Crystal record: Mg2HgZnTe2S2 (Fmm2)

Mg2HgZnTe2S2 was derived from Mg2HgZnS4 (I-42m) by replacing 50% of the S by Te in an ordered pattern.

How was it computed?
The geometry is from r2SCAN (our DFT code, 500 eV cutoff) under symmetry constraints. Single-point runs followed with the hybrid HSE06 (VASP). Values from PBEsol (our DFT code) follow a separate relaxation.

Computing times, on virtual CPUs of a shared AMD EPYC server
Method | k-points | One run
r2SCAN (our DFT code) | 6×6×6 | 1.9 min on 1 CPU
PBEsol (our DFT code) | 6×6×6 | 63 s on 1 CPU
r2SCAN+rVV10 (VASP) | 6×6×6 | not given
M06-2X (VASP) | 3×3×3 | not given
HSE06 (VASP) | 3×3×3 | not given
One run is the wall time to compute the 8-atom cell from scratch, at fixed geometry with those k-points, plus any analysis of its bands, orbitals and charges, which differs between methods.

Spin-orbit coupling is left out of the properties listed below, though the crystal holds Hg and Te. The formation energy's elemental references include the S8 molecule.

Where are the atoms?
The crystal is orthorhombic (Fmm2). Its primitive cell in POSCAR format:
Mg2HgZnTe2S2
1.0
-3.0297 3.0297 5.9061
3.0297 -3.0297 5.9061
3.0623 3.0623 -5.9061
Mg S Te Zn Hg
2 2 2 1 1
Direct
0.2697 0.7697 0.5
0.7697 0.2697 0.5
0.1356 0.606 0
0.606 0.1356 0
0.3941 0.3941 0.5454
0.8487 0.8487 0.4546
0.4727 0.4727 0
0.0035 0.0035 0

What does the calculation predict?
Method | Band gap (eV) | Formation energy (eV/atom) | Volume per atom (Å³) | Bulk modulus (GPa)
r2SCAN | 1.35 | −0.879 | 27.40 | n/a
HSE06 | 1.77 | n/a | n/a | n/a
PBEsol | 0.91 | −0.712 | 26.86 | 48

In r2SCAN the gap is direct; the valence edge is mainly Te p. M06-2X typically makes a semiconductor's gap 2.3 eV too wide. The hybrid M06-2X in the program VASP disagrees on the band gap, giving 3.92 eV. VdW-DF2 in the program VASP disagrees on the volume per atom, giving 29.99 Å³.

What is known of its stability?
At 0 K, r2SCAN finds a vibration that is very soft or unstable, though PBEsol finds no imaginary vibration at the zone centre. Its r2SCAN energy of mixing from Mg2HgZnS4 and Mg2HgZnTe4 in the I-42m structure is +41 meV/atom.